Relaxed structures: In2Ga2PAs3

In In2Ga2PAs3, every P atom was replaced by N or Sb. Each began in the structure of In2Ga2PAs3, and the atoms and the lattice relaxed within its symmetry.

In2Ga2NAs3 (Pm), relaxed in PBEsol (Quantum ESPRESSO):
{"group": "Pm", "cell": {"a": 5.465, "b": 3.911, "c": 8.102, "beta": 90.43}, "sites": [["As", "1a", 0.0283, 0, 0.9864], ["As", "1b", 0.4835, 0.5, 0.7159], ["As", "1b", 0.5295, 0.5, 0.2795], ["Ga", "1a", 0.2171, 0, 0.7053], ["Ga", "1b", 0.8143, 0.5, 0.5126], ["In", "1a", 0.2189, 0, 0.2926], ["In", "1b", 0.7197, 0.5, 0.991], ["N", "1a", 0.9888, 0, 0.5168]]}

In2Ga2SbAs3 (Pm), relaxed in PBEsol (Quantum ESPRESSO):
{"group": "Pm", "cell": {"a": 5.987, "b": 4.233, "c": 8.481, "beta": 90.13}, "sites": [["As", "1a", 0.0196, 0, 0.0112], ["As", "1b", 0.4825, 0.5, 0.2548], ["As", "1b", 0.519, 0.5, 0.745], ["Ga", "1a", 0.2563, 0, 0.2461], ["Ga", "1b", 0.7223, 0.5, 0.4926], ["In", "1a", 0.2595, 0, 0.7533], ["In", "1b", 0.7591, 0.5, 0.0088], ["Sb", "1a", 0.9818, 0, 0.4882]]}
